Relaxed structures: In3GaP4

In In3GaP4, one In atom in 18 (site 2 of 6) was replaced by Zn, Tl or Pb. All runs used one cell of 48 atoms, in which the atoms and the lattice relaxed.

In3GaP4 (R3m), relaxed in HSE06:
{"group": "R3m", "cell": {"a": 4.096, "c": 80.477}, "sites": [["Ga", "3a", 0, 0, 0.8757], ["Ga", "3a", 0, 0, 0.9996], ["In", "3a", 0, 0, 0.1256], ["In", "3a", 0, 0, 0.2495], ["In", "3a", 0, 0, 0.3733], ["In", "3a", 0, 0, 0.5017], ["In", "3a", 0, 0, 0.6256], ["In", "3a", 0, 0, 0.7495], ["P", "3a", 0, 0, 0.0289], ["P", "3a", 0, 0, 0.1572], ["P", "3a", 0, 0, 0.2811], ["P", "3a", 0, 0, 0.405], ["P", "3a", 0, 0, 0.5335], ["P", "3a", 0, 0, 0.6574], ["P", "3a", 0, 0, 0.7811], ["P", "3a", 0, 0, 0.9051]]}

Zn substituting for In (site 2 of 6) in In3GaP4 (R3m), 1 in 18, relaxed in r2SCAN:
48
Lattice="-6.1187 3.5332 -0.0001 6.1181 3.5323 0.0003 -2.0402 -1.1779 -26.752" pbc="T T T"
Ga -2.041 -1.175 -26.747
Ga -4.084 2.353 -26.748
Ga 0.001 2.353 -26.747
P -4.087 2.351 -24.398
P 0.005 2.35 -24.398
P 4.077 2.362 -24.397
In -2.041 1.187 -23.465
In -4.072 4.705 -23.465
In -0.011 4.704 -23.465
P -2.041 1.304 -20.939
P -3.97 4.647 -20.939
P -0.111 4.646 -20.939
In -0.002 -0.001 -20.147
Zn -2.041 3.532 -20.115
In 2.038 3.532 -20.147
P -2.04 3.533 -17.735
P 0 0 -17.592
P 2.039 3.533 -17.592
In -4.041 2.377 -16.73
In -0.039 2.377 -16.73
In -2.04 5.844 -16.73
P -4.075 2.358 -14.171
P -0.003 2.358 -14.171
P -2.039 5.884 -14.171
In -2.039 1.176 -13.265
In 2.038 1.178 -13.265
In 0.001 4.711 -13.265
P -2.039 1.177 -10.699
P 2.039 1.179 -10.699
P 0.002 4.711 -10.699
Ga 0 0 -9.991
Ga -2.039 3.533 -9.994
Ga 2.04 3.533 -9.991
P 0 0.001 -7.631
P -2.04 3.533 -7.633
P 2.04 3.533 -7.631
In -4.079 2.355 -6.728
In -0.001 2.356 -6.728
In -2.039 5.887 -6.728
P -4.08 2.355 -4.183
P -0.001 2.356 -4.183
P -2.039 5.887 -4.183
In -2.04 1.177 -3.269
In 2.039 1.177 -3.269
In -0.001 4.71 -3.263
P -2.04 1.177 -0.714
P 2.039 1.177 -0.714
P -0.001 4.71 -0.706

Zn substituting for In (site 2 of 6) in In3GaP4 (R3m), 1 in 18, relaxed in PBEsol:
48
Lattice="-6.0925 3.5183 -0.0001 6.0919 3.5171 0.0003 -2.0315 -1.1729 -26.6171" pbc="T T T"
Ga -2.032 -1.17 -26.614
Ga -4.066 2.343 -26.614
Ga 0.001 2.343 -26.614
P -4.07 2.341 -24.268
P 0.005 2.34 -24.268
P 4.06 2.352 -24.268
In -2.032 1.182 -23.34
In -4.055 4.685 -23.34
In -0.011 4.684 -23.34
P -2.032 1.305 -20.825
P -3.948 4.624 -20.825
P -0.117 4.623 -20.825
In -0.002 -0.001 -20.051
In 2.029 3.517 -20.051
Zn -2.033 3.517 -20.016
P -2.031 3.518 -17.655
P 0 0 -17.506
P 2.03 3.517 -17.506
In -4.023 2.368 -16.65
In -0.04 2.367 -16.65
In -2.032 5.818 -16.65
P -4.058 2.348 -14.104
P -0.004 2.348 -14.104
P -2.031 5.859 -14.104
In -2.031 1.171 -13.201
In 2.029 1.173 -13.201
In 0.001 4.691 -13.201
P -2.03 1.172 -10.647
P 2.03 1.173 -10.647
P 0.001 4.691 -10.647
Ga -2.031 3.518 -9.952
Ga 0 0 -9.948
Ga 2.031 3.518 -9.948
P 0 0.001 -7.592
P -2.031 3.518 -7.595
P 2.031 3.517 -7.592
In -4.062 2.345 -6.692
In -0.001 2.346 -6.692
In -2.031 5.862 -6.692
P -4.063 2.345 -4.16
P -0.001 2.346 -4.16
P -2.03 5.862 -4.16
In -2.031 1.172 -3.25
In 2.03 1.172 -3.25
In -0.001 4.69 -3.243
P -2.031 1.173 -0.707
P 2.03 1.172 -0.707
P -0.001 4.69 -0.698

Zn substituting for In (site 2 of 6) in In3GaP4 (R3m), 1 in 18, relaxed in HSE06:
48
Lattice="-6.1181 3.5319 0.0001 6.1184 3.5324 -0.0002 -2.0387 -1.177 -26.7743" pbc="T T T"
P -4.083 2.352 -24.419
P 0.006 2.352 -24.419
P 4.08 2.362 -24.419
In -2.039 1.186 -23.491
In -4.071 4.706 -23.491
In -0.006 4.706 -23.491
P -2.039 1.29 -20.966
P -3.981 4.653 -20.966
P -0.097 4.653 -20.966
In 0.001 0 -20.158
In 2.04 3.533 -20.158
Zn -2.038 3.533 -20.119
P -2.039 3.532 -17.725
P 0 0 -17.605
P 2.04 3.532 -17.605
In -4.044 2.375 -16.734
In -0.034 2.375 -16.734
In -2.039 5.847 -16.734
P -4.076 2.356 -14.178
P -0.002 2.356 -14.178
P -2.039 5.884 -14.178
In -2.039 1.177 -13.273
In 2.039 1.178 -13.273
In 0.001 4.71 -13.273
P -2.039 1.176 -10.711
P 2.039 1.178 -10.711
P 0.001 4.71 -10.711
Ga 0 0 -9.998
Ga -2.039 3.532 -10
Ga 2.04 3.532 -9.998
P 0 0 -7.632
P -2.039 3.532 -7.633
P 2.04 3.532 -7.632
In -4.079 2.355 -6.731
In 0 2.356 -6.732
In -2.038 5.887 -6.732
P -4.079 2.354 -4.188
P 0 2.356 -4.188
P -2.038 5.886 -4.188
In -2.039 1.177 -3.277
In 2.04 1.178 -3.278
In 0.001 4.71 -3.273
P -2.039 1.177 -0.725
P 2.04 1.178 -0.725
P 0 4.71 -0.718
Ga 0 0.003 -0.002
Ga -2.041 3.531 -0.003
Ga 2.042 3.531 -0.003

Tl substituting for In (site 2 of 6) in In3GaP4 (R3m), 1 in 18, relaxed in r2SCAN:
48
Lattice="-6.1499 3.5507 -0.0001 6.1499 3.5507 0.0001 -2.0504 -1.1838 -26.8669" pbc="T T T"
P -4.097 2.369 -24.553
P -0.003 2.369 -24.553
P -2.05 5.914 -24.553
In -2.05 1.179 -23.661
In 2.046 1.185 -23.661
In 0.003 4.736 -23.661
P -2.05 1.148 -21.115
P 2.019 1.201 -21.115
P 0.031 4.752 -21.115
In 0 0 -20.192
Tl -2.05 3.551 -20.184
In 2.05 3.551 -20.191
P 0 0 -17.641
P -2.05 3.551 -17.591
P 2.05 3.551 -17.641
In -4.108 2.362 -16.728
In 0.008 2.362 -16.728
In 4.1 2.376 -16.727
P -4.103 2.365 -14.179
P 0.002 2.365 -14.179
P 4.1 2.37 -14.179
In -2.05 1.185 -13.278
In -4.099 4.733 -13.278
In -0.002 4.733 -13.278
P -2.05 1.184 -10.716
P -4.099 4.734 -10.716
P -0.001 4.734 -10.716
Ga 0 0 -10.011
Ga -2.05 3.551 -10.01
Ga 2.05 3.551 -10.011
P 0 0 -7.653
P -2.05 3.551 -7.652
P 2.05 3.551 -7.653
In -4.1 2.367 -6.76
In 0 2.367 -6.76
In 4.1 2.367 -6.76
P -4.1 2.367 -4.212
P 0 2.367 -4.212
P 4.099 2.367 -4.212
In -2.05 1.184 -3.311
In 2.05 1.183 -3.311
In 0 4.734 -3.313
P 0 4.734 -0.753
P -2.05 1.184 -0.749
P 2.05 1.184 -0.749
Ga -6.15 3.549 -0.045
Ga -2.049 3.551 -0.045
Ga 2.049 3.551 -0.045

Tl substituting for In (site 2 of 6) in In3GaP4 (R3m), 1 in 18, relaxed in PBEsol:
48
Lattice="-6.1238 3.5356 -0.0001 6.1238 3.5356 0.0002 -2.0418 -1.1789 -26.7436" pbc="T T T"
P -4.08 2.359 -24.439
P -0.004 2.359 -24.439
P -2.042 5.889 -24.439
In -2.042 1.174 -23.55
In 2.037 1.18 -23.55
In 0.003 4.716 -23.55
P -2.042 1.144 -21.017
P 2.011 1.195 -21.016
P 0.029 4.731 -21.016
In 0 0 -20.098
Tl -2.042 3.535 -20.091
In 2.041 3.535 -20.098
P 0 0 -17.56
P 2.041 3.535 -17.56
P -2.042 3.535 -17.513
In -4.091 2.352 -16.651
In 0.007 2.352 -16.65
In 4.082 2.366 -16.65
P -4.085 2.355 -14.114
P 0.002 2.355 -14.114
P 4.082 2.36 -14.114
In -2.042 1.18 -13.216
In -4.081 4.713 -13.216
In -0.002 4.713 -13.216
P -2.042 1.179 -10.667
P -4.082 4.714 -10.667
P -0.001 4.713 -10.667
Ga 0 0 -9.971
Ga -2.041 3.535 -9.969
Ga 2.041 3.535 -9.971
P 0 0 -7.617
P -2.041 3.536 -7.616
P 2.041 3.536 -7.617
In -4.083 2.357 -6.728
In 0 2.356 -6.728
In 4.082 2.357 -6.727
P -4.082 2.357 -4.192
P 0 2.356 -4.192
P 4.082 2.357 -4.192
In -2.041 1.179 -3.294
In 2.041 1.178 -3.294
In 0 4.714 -3.297
P -2.041 1.179 -0.745
P 2.041 1.179 -0.745
P 0 4.714 -0.748
Ga -6.124 3.534 -0.05
Ga -2.04 3.536 -0.05
Ga 2.04 3.536 -0.05

Tl substituting for In (site 2 of 6) in In3GaP4 (R3m), 1 in 18, relaxed in HSE06:
48
Lattice="-6.1493 3.5503 0 6.1492 3.5503 0.0001 -2.0499 -1.1835 -26.8486" pbc="T T T"
P -4.097 2.368 -24.526
P -0.003 2.368 -24.526
P -2.05 5.914 -24.526
In -2.05 1.179 -23.638
In 2.046 1.185 -23.638
In 0.003 4.736 -23.638
P -2.05 1.152 -21.093
P 2.022 1.199 -21.093
P 0.027 4.749 -21.093
In 0 0 -20.177
Tl -2.05 3.55 -20.173
In 2.05 3.55 -20.177
P 0 0 -17.628
P -2.05 3.55 -17.587
P 2.05 3.55 -17.628
In -4.106 2.363 -16.721
In 0.006 2.363 -16.721
In 4.099 2.374 -16.721
P -4.102 2.366 -14.173
P 0.002 2.366 -14.173
P 4.099 2.369 -14.173
In -2.05 1.185 -13.276
In -4.098 4.733 -13.276
In -0.001 4.733 -13.276
P -2.05 1.184 -10.717
P 2.05 1.183 -10.717
P -0.001 4.733 -10.717
Ga 0 0 -10.008
Ga -2.05 3.55 -10.007
Ga 2.05 3.55 -10.008
P 0 0 -7.643
P -2.05 3.55 -7.642
P 2.05 3.55 -7.643
In -4.1 2.367 -6.754
In 0 2.366 -6.754
In 4.099 2.367 -6.754
P -4.099 2.367 -4.208
P 0 2.366 -4.208
P 4.099 2.367 -4.208
In -2.05 1.183 -3.31
In 2.05 1.183 -3.31
In 0 4.734 -3.313
P -2.05 1.183 -0.751
P 2.05 1.183 -0.751
P 0 4.734 -0.754
Ga -6.149 3.549 -0.043
Ga -2.049 3.551 -0.043
Ga 2.049 3.551 -0.043

Pb substituting for In (site 2 of 6) in In3GaP4 (R3m), 1 in 18, spin-polarized, relaxed in r2SCAN:
48
Lattice="-6.1594 3.5576 -0.0006 6.1581 3.5554 0.0013 -2.0568 -1.1875 -26.9878" pbc="T T T"
P -4.101 2.375 -24.703
P -0.018 2.374 -24.704
P -2.06 5.911 -24.704
In -2.059 1.165 -23.817
In 2.032 1.19 -23.816
In 0.007 4.746 -23.817
P -2.056 1.07 -21.267
P 1.951 1.241 -21.267
P 0.091 4.795 -21.267
In -6.163 3.554 -20.268
Pb -2.06 3.553 -20.269
In 2.047 3.555 -20.266
P 0 0 -17.707
P 2.052 3.556 -17.706
P -2.053 3.557 -17.546
In -4.129 2.358 -16.752
In 0.022 2.357 -16.75
In 4.104 2.397 -16.75
P -4.117 2.366 -14.203
P 0.011 2.365 -14.202
P 4.106 2.384 -14.201
In -2.053 1.194 -13.302
In -4.099 4.738 -13.302
In -0.008 4.738 -13.302
P -2.054 1.189 -10.741
P -4.104 4.741 -10.741
P -0.004 4.74 -10.741
Ga -0.001 -0.001 -10.042
Ga -2.054 3.557 -10.033
Ga 2.051 3.556 -10.041
P -6.16 3.557 -7.682
P -2.053 3.557 -7.675
P 2.051 3.556 -7.681
In -4.107 2.371 -6.791
In 0 2.369 -6.79
In 4.103 2.371 -6.789
P -4.106 2.372 -4.241
P -0.001 2.368 -4.24
P 4.102 2.371 -4.24
In -0.003 4.741 -3.351
In -2.055 1.185 -3.341
In 2.051 1.184 -3.34
P -2.054 1.186 -0.776
P 2.052 1.184 -0.775
P -0.002 4.741 -0.789
Ga -6.161 3.551 -0.082
Ga -2.05 3.559 -0.081
Ga 2.046 3.558 -0.081

Pb substituting for In (site 2 of 6) in In3GaP4 (R3m), 1 in 18, spin-polarized, relaxed in PBEsol:
48
Lattice="-6.1376 3.5458 -0.0009 6.1357 3.5425 0.0018 -2.051 -1.1841 -26.8226" pbc="T T T"
P -4.089 2.365 -24.547
P -0.018 2.364 -24.548
P -2.054 5.892 -24.548
In -2.053 1.163 -23.673
In 2.025 1.184 -23.672
In 0.002 4.728 -23.673
P -2.049 1.074 -21.127
P 1.95 1.232 -21.127
P 0.084 4.775 -21.127
Pb -2.053 3.541 -20.152
In -6.143 3.541 -20.133
In 2.038 3.541 -20.132
P -0.002 -0.001 -17.592
P 2.043 3.543 -17.591
P -2.047 3.544 -17.466
In 0.019 2.349 -16.647
In -4.115 2.351 -16.649
In 4.088 2.385 -16.647
P -4.101 2.359 -14.118
P 0.007 2.358 -14.116
P 4.09 2.371 -14.116
In -2.047 1.188 -13.217
In -4.088 4.722 -13.217
In -0.008 4.721 -13.216
P -2.047 1.184 -10.673
P -4.091 4.724 -10.673
P -0.005 4.723 -10.672
Ga -0.002 -0.001 -9.993
Ga -2.048 3.544 -9.987
Ga 2.043 3.543 -9.992
P -6.139 3.544 -7.636
P -2.047 3.544 -7.63
P 2.043 3.543 -7.634
In -4.093 2.363 -6.751
In -0.002 2.36 -6.75
In 4.088 2.362 -6.749
P -4.092 2.364 -4.212
P -0.001 2.36 -4.211
P 4.088 2.362 -4.211
In -2.048 1.181 -3.319
In 2.044 1.18 -3.318
In -0.003 4.724 -3.328
P -2.046 1.182 -0.764
P 2.045 1.18 -0.763
P -0.002 4.725 -0.776
Ga -6.139 3.54 -0.094
Ga -2.043 3.547 -0.092
Ga 2.039 3.545 -0.092
